Ta5Ga2C3 (R-3m)

The starting structure is a calculated one, made by putting other elements into a structure from the Materials Project or the Crystallography Open Database and relaxing it with the learned potential PET-OMat.

We optimised the atoms and lattice with plane-wave r2SCAN in VASP, keeping the symmetry. For comparison we relaxed it with the machine-learned potential PET-OMat-S.

Computing times, on virtual CPUs of a shared AMD EPYC server
Method | k-points | One run
r2SCAN (VASP) | 12×12×12 | 9.6 min on 16 CPUs
MS-PBEl (VASP) | 12×12×12 | 8 min on 12 CPUs
PET-OMat-S | n/a | under 1 s on 1 CPU
One run is the wall time to compute the 10-atom cell from scratch, at fixed geometry with those k-points, plus any analysis of its bands, orbitals and charges, which differs between methods.

The formation energy's elemental references include diamond-cubic C. The density of states is a broadened average over interpolated bands, and can be 20% or more from the value at the Fermi level itself.

Method | Formation energy (eV/atom) | Volume per atom (Å³) | Bulk modulus (GPa) | Density of states at E_F (states/eV per atom)
r2SCAN | −0.635 | 13.57 | n/a | 0.21
PET-OMat-S | −0.576 | 13.82 | 205 | n/a

It has no band gap in r2SCAN, and the states at the Fermi level are mainly Ta d.

At 0 K, PET-OMat-S finds no imaginary vibration in a supercell of 40 atoms.

{"space_group": "R-3m (No. 166, hexagonal axes)", "abc_angstrom": [3.1, 3.1, 48.905], "angles": [90, 90, 120], "sites": [["C", "3b", 0, 0, 0.5], ["C", "6c", 0, 0, 0.3601], ["Ga", "6c", 0, 0, 0.097], ["Ta", "3a", 0, 0, 0], ["Ta", "6c", 0, 0, 0.192], ["Ta", "6c", 0, 0, 0.2807]]}